Relaxed structures: SnGeSi2O8

Biaxial strain was applied to SnGeSi2O8 in the (100) plane. Positive strain is tensile. Indices refer to the conventional cell of the ordered crystal (Imm2). On the tetragonal axes of the simpler crystal in which Ge and Sn aren't told apart, (100) is of the type {100}. The atoms and the rest of the lattice relaxed, so that the only stress is the imposed one.

SnGeSi2O8 (Imm2), -1.2% biaxial strain in the (100) plane, relaxed in PBEsol (GPAW):
{"group": "Imm2", "cell": {"a": 6.21, "b": 6.245, "c": 5.692}, "sites": [["Ge", "2b", 0, 0.5, 0.2483], ["O", "4c", 0.1966, 0, 0.723], ["O", "4c", 0.1997, 0, 0.2765], ["O", "4d", 0, 0.3096, 0.5115], ["O", "4d", 0, 0.3163, 0.9874], ["Si", "2a", 0, 0, 0.5004], ["Si", "2b", 0, 0.5, 0.7538], ["Sn", "2a", 0, 0, 0.0008]]}

SnGeSi2O8 (Imm2), +1.2% biaxial strain in the (100) plane, relaxed in PBEsol (GPAW):
{"group": "Imm2", "cell": {"a": 6.15, "b": 6.397, "c": 5.83}, "sites": [["Ge", "2b", 0, 0.5, 0.2477], ["O", "4c", 0.1948, 0, 0.7221], ["O", "4c", 0.1988, 0, 0.2769], ["O", "4d", 0, 0.3124, 0.5113], ["O", "4d", 0, 0.3163, 0.9879], ["Si", "2a", 0, 0, 0.4999], ["Si", "2b", 0, 0.5, 0.7555], ["Sn", "2a", 0, 0, 0.0005]]}

SnGeSi2O8 (Imm2), +2.4% biaxial strain in the (100) plane, relaxed in PBEsol (GPAW):
{"group": "Imm2", "cell": {"a": 6.121, "b": 6.472, "c": 5.899}, "sites": [["Ge", "2b", 0, 0.5, 0.2475], ["O", "4c", 0.1941, 0, 0.7217], ["O", "4c", 0.1985, 0, 0.2771], ["O", "4d", 0, 0.3138, 0.5112], ["O", "4d", 0, 0.3164, 0.9881], ["Si", "2a", 0, 0, 0.4997], ["Si", "2b", 0, 0.5, 0.7563], ["Sn", "2a", 0, 0, 0.0003]]}

SnGeSi2O8 (Imm2), +2.4% biaxial strain in the (100) plane, other dimensions held, relaxed in PBEsol (GPAW):
{"group": "Imm2", "cell": {"a": 6.179, "b": 6.472, "c": 5.899}, "sites": [["Ge", "2b", 0, 0.5, 0.2474], ["O", "4c", 0.194, 0, 0.7219], ["O", "4c", 0.1979, 0, 0.277], ["O", "4d", 0, 0.314, 0.5114], ["O", "4d", 0, 0.3169, 0.9879], ["Si", "2a", 0, 0, 0.4999], ["Si", "2b", 0, 0.5, 0.756], ["Sn", "2a", 0, 0, 0.0003]]}
